Relaxed structures: V3Au2

Films of V3Au2 with (110) faces were cut to different thicknesses. Each has the bulk's composition, and bare surfaces. The in-plane lattice was held at the bulk's, and all atoms relaxed.

V3Au2 (I4/mmm), relaxed in r2SCAN:
{"group": "I4/mmm", "cell": {"a": 3.08, "c": 15.647}, "sites": [["Au", "4e", 0, 0, 0.1885], ["V", "2a", 0, 0, 0], ["V", "4e", 0, 0, 0.4136]]}

V3Au2 (I4/mmm), relaxed in PBEsol:
{"group": "I4/mmm", "cell": {"a": 3.058, "c": 15.529}, "sites": [["Au", "4e", 0, 0, 0.1889], ["V", "2a", 0, 0, 0], ["V", "4e", 0, 0, 0.4135]]}

V3Au2 (I4/mmm), relaxed in r2SCAN+SOC:
{"group": "I4/mmm", "cell": {"a": 3.084, "c": 15.53}, "sites": [["Au", "4e", 0, 0, 0.1889], ["V", "2a", 0, 0, 0], ["V", "4e", 0, 0, 0.4126]]}

The (110) surface of V3Au2 (I4/mmm), 4.3 Å film, relaxed in r2SCAN:
10
Lattice="4.356 0 0 -2.178 7.8238 0 0 0 15.1623" pbc="T T F"
Au 2.178 2.956 6.377
Au 0 4.867 6.377
V 2.178 0 6.621
V 0 1.324 6.671
V 2.178 6.499 6.671
V 0 0 8.541
V 2.178 1.324 8.492
V 0 6.499 8.492
Au 0 2.956 8.785
Au 2.178 4.867 8.785

The (110) surface of V3Au2 (I4/mmm), 4.3 Å film, relaxed in PBEsol:
10
Lattice="4.3246 0 0 -2.1623 7.7643 0 0 0 15.1623" pbc="T T F"
Au 2.162 2.945 6.425
Au 0 4.819 6.425
V 2.162 0 6.627
V 0 1.323 6.658
V 2.162 6.442 6.658
V 0 0 8.536
V 2.162 1.323 8.504
V 0 6.442 8.504
Au 0 2.945 8.737
Au 2.162 4.819 8.737

The (110) surface of V3Au2 (I4/mmm), 4.3 Å film, relaxed in r2SCAN+SOC:
10
Lattice="4.3618 0 0 -2.1809 7.7654 0 0 0 15.1623" pbc="T T F"
Au 2.181 2.942 6.397
Au 0 4.824 6.397
V 2.181 0 6.63
V 0 1.333 6.657
V 2.181 6.432 6.657
V 0 0 8.532
V 2.181 1.333 8.505
V 0 6.432 8.505
Au 0 2.942 8.766
Au 2.181 4.824 8.766

The (110) surface of V3Au2 (I4/mmm), 6.5 Å film, relaxed in r2SCAN:
15
Lattice="4.356 0 0 -2.178 7.8238 0 0 0 17.3247" pbc="T T F"
Au 2.178 2.902 6.4
Au 0 4.922 6.4
V 0 1.263 6.594
V 2.178 6.561 6.594
V 2.178 0 6.707
V 0 0 8.662
V 2.178 1.422 8.662
Au 0 3.002 8.662
Au 2.178 4.822 8.662
V 0 6.402 8.662
V 2.178 0 10.617
V 0 1.263 10.731
V 2.178 6.561 10.731
Au 2.178 2.902 10.925
Au 0 4.922 10.925

The (110) surface of V3Au2 (I4/mmm), 6.5 Å film, relaxed in PBEsol:
15
Lattice="4.3246 0 0 -2.1623 7.7643 0 0 0 17.3247" pbc="T T F"
Au 2.162 2.9 6.442
Au 0 4.864 6.442
V 0 1.261 6.603
V 2.162 6.503 6.603
V 2.162 0 6.699
V 0 0 8.662
V 2.162 1.405 8.662
Au 0 2.978 8.662
Au 2.162 4.786 8.662
V 0 6.359 8.662
V 2.162 0 10.625
V 0 1.261 10.722
V 2.162 6.503 10.722
Au 2.162 2.9 10.883
Au 0 4.864 10.883

The (110) surface of V3Au2 (I4/mmm), 6.5 Å film, relaxed in r2SCAN+SOC:
15
Lattice="4.3618 0 0 -2.1809 7.7654 0 0 0 17.3247" pbc="T T F"
Au 2.181 2.888 6.41
Au 0 4.877 6.41
V 0 1.269 6.583
V 2.181 6.496 6.583
V 2.181 0 6.704
V 0 0 8.662
V 2.181 1.425 8.662
Au 0 2.98 8.662
Au 2.181 4.786 8.662
V 0 6.34 8.662
V 2.181 0 10.62
V 0 1.269 10.742
V 2.181 6.496 10.742
Au 2.181 2.888 10.915
Au 0 4.877 10.915

The (110) surface of V3Au2 (I4/mmm), 8.6 Å film, relaxed in r2SCAN:
20
Lattice="4.356 0 0 -2.178 7.8238 0 0 0 19.487" pbc="T T F"
Au 2.178 2.909 6.384
Au 0 4.915 6.384
V 0 1.269 6.603
V 2.178 6.555 6.603
V 2.178 0 6.686
V 2.178 1.392 8.599
V 0 6.432 8.599
V 0 0 8.689
Au 0 2.973 8.655
Au 2.178 4.851 8.655
V 2.178 0 10.798
Au 2.178 2.973 10.832
Au 0 4.851 10.832
V 0 1.392 10.888
V 2.178 6.432 10.888
V 0 0 12.801
V 2.178 1.269 12.884
V 0 6.555 12.884
Au 0 2.909 13.103
Au 2.178 4.915 13.103

The (110) surface of V3Au2 (I4/mmm), 8.6 Å film, relaxed in PBEsol:
20
Lattice="4.3246 0 0 -2.1623 7.7643 0 0 0 19.487" pbc="T T F"
Au 2.162 2.905 6.437
Au 0 4.859 6.437
V 0 1.267 6.61
V 2.162 6.497 6.61
V 2.162 0 6.691
V 2.162 1.376 8.62
V 0 6.388 8.62
V 0 0 8.694
Au 0 2.953 8.662
Au 2.162 4.812 8.662
V 2.162 0 10.793
Au 2.162 2.953 10.825
Au 0 4.812 10.825
V 0 1.376 10.867
V 2.162 6.388 10.867
V 0 0 12.796
V 2.162 1.267 12.877
V 0 6.497 12.877
Au 0 2.905 13.05
Au 2.162 4.859 13.05

The (110) surface of V3Au2 (I4/mmm), 8.6 Å film, relaxed in r2SCAN+SOC:
20
Lattice="4.3618 0 0 -2.1809 7.7654 0 0 0 19.487" pbc="T T F"
Au 2.181 2.894 6.392
Au 0 4.871 6.392
V 0 1.278 6.588
V 2.181 6.487 6.588
V 2.181 0 6.685
V 2.181 1.397 8.604
V 0 6.368 8.604
V 0 0 8.681
Au 0 2.955 8.651
Au 2.181 4.81 8.651
V 2.181 0 10.806
Au 2.181 2.955 10.836
Au 0 4.81 10.836
V 0 1.397 10.883
V 2.181 6.368 10.883
V 0 0 12.802
V 2.181 1.278 12.899
V 0 6.487 12.899
Au 0 2.894 13.095
Au 2.181 4.871 13.095
